Relaxed structures: SnSSe

In SnSSe, every Sn atom was replaced by Ge, Zr or Hf. Each began in the structure of SnSSe, and the atoms and the lattice relaxed within its symmetry.

ZrSSe (P-3m1), held on the lattice of SnSSe, relaxed in PBE+D3(BJ) (VASP):
{"group": "P-3m1", "cell": {"a": 3.754, "c": 11.801}, "sites": [["S", "2d", "1/3", "2/3", 0.6192], ["Se", "2d", "1/3", "2/3", 0.135], ["Zr", "1a", 0, 0, 0], ["Zr", "1b", 0, 0, 0.5]]}
